WPO4 (Amm2)

WPO4 was derived from MoBiO4 (Pnc2) by replacing Mo by W, then replacing Bi by P.

Method
r2SCAN: meta-GGA DFT, gave the structure
HSE06: hybrid DFT, relaxed for itself
PBEsol: plane-wave DFT, relaxed for itself

Computing times, on virtual CPUs of a shared Intel Xeon server
Method | k-points | One run
r2SCAN | 5×6×5 | 3.6 min on 1 CPU
PBEsol | 5×6×5 | 2.4 min on 1 CPU
r2SCAN (second run) | 5×6×5 | 2.6 min on 1 CPU
HSE06 | 5×6×5 | 4.6 min on 4 CPUs
HSE12s | 5×6×5 | 2.8 min on 6 CPUs
One run is the wall time to compute the 12-atom cell from scratch, at fixed geometry with those k-points, plus any analysis of its bands, orbitals and charges, which differs between methods.

A machine-learned potential finds that this structure, once disturbed, distorts and gains at least 5 meV per atom. The formation energy's elemental references include orthorhombic P. HSE06 tends to make a metal's bands too wide and its moments too large, so a GGA is often nearer to measurement. The density of states is a broadened average over interpolated bands, and can be 20% or more from the value at the Fermi level itself.

Structure
The crystal is orthorhombic (Amm2). Its 12-atom cell in extended XYZ format, in Å:
12
Lattice="6.4902 0 0 0 5.3525 0 0 0 5.3714" pbc="T T T"
O 1.22 0 1.808
O 5.27 0 1.808
O 5.27 2.676 4.493
O 1.22 2.676 4.493
O 3.245 4.02 0.448
O 3.245 1.333 0.448
O 3.245 1.343 3.133
O 3.245 4.009 3.133
W 3.245 0 1.787
W 3.245 2.676 4.472
P 0 0 0.875
P 0 2.676 3.561

Properties
Formation energy (eV/atom): r2SCAN gives −1.897, HSE06 gives −1.734, PBEsol gives −1.826
Volume per atom (Å³): r2SCAN gives 15.55, HSE06 gives 15.49, PBEsol gives 15.53
Bulk modulus (GPa): PBEsol gives 135
Density of states within 0.4 eV of E_F (states/eV per atom): r2SCAN gives 0.30, HSE06 gives 0.25, PBEsol gives 0.31
Shear modulus (GPa): PBEsol gives 46
Debye temperature from elasticity (K): PBEsol gives 408

It has no band gap in r2SCAN, and the states at the Fermi level are mainly W d. It has none in HSE06 or HSE12s either.

Stability
At 0 K, r2SCAN finds no imaginary vibration at the zone centre.